Orthorhombic Nb6Mo5Pt from first principles

Nb6Mo5Pt was modelled from Nb6Mo5Al (Immm) by replacing Al by Pt.

Method
Structure relaxed by r2SCAN in the program VASP. Also run on that structure: all-electron LDA (FLEUR). Relaxed separately: PBEsol (Quantum ESPRESSO) and the machine-learned potential PET-OMat-S.

Computing times, on virtual CPUs of a shared AMD EPYC server
Method | k-points | One run
r2SCAN (VASP) | 7×7×7 | not given
r2SCAN (GPAW) | 7×7×7 | 16 min on 8 CPUs
PBEsol (Quantum ESPRESSO) | 7×7×7 | not given
LDA (FLEUR) | 7×7×7 | not given
PET-OMat-S | n/a | under 1 s on 1 CPU
One run is the wall time to compute the 12-atom cell from scratch, at fixed geometry with those k-points, plus any analysis of its bands, orbitals and charges, which differs between methods.

The density of states is a broadened average over interpolated bands, and can be 20% or more from the value at the Fermi level itself.

Properties
Property | Method and value
Formation energy (eV/atom) | r2SCAN gives −0.239, PBEsol gives −0.214, PET-OMat-S gives −0.185
Volume per atom (Å³) | r2SCAN gives 16.65, PBEsol gives 16.24, PET-OMat-S gives 16.92
Bulk modulus (GPa) | PET-OMat-S gives 213
Density of states within 0.4 eV of E_F (states/eV per atom) | r2SCAN gives 0.56, PBEsol gives 0.60, LDA gives 0.62

It has no band gap in r2SCAN, and the states at the Fermi level are mainly Mo d and Nb d.

Stability
At 0 K, PET-OMat-S finds no imaginary vibration in a supercell of 48 atoms.

Structure
Orthorhombic, Immm (No. 71), with a = 4.550 Å, b = 6.433 Å, c = 13.655 Å
Pt 2c (0, 0, 1/2)
Nb 4g (0, 0.242, 0), 8l (0, 0.254, 0.3309)
Mo 2b (1/2, 0, 0), 4i (0, 0, 0.1673), 4j (0, 1/2, 0.1630)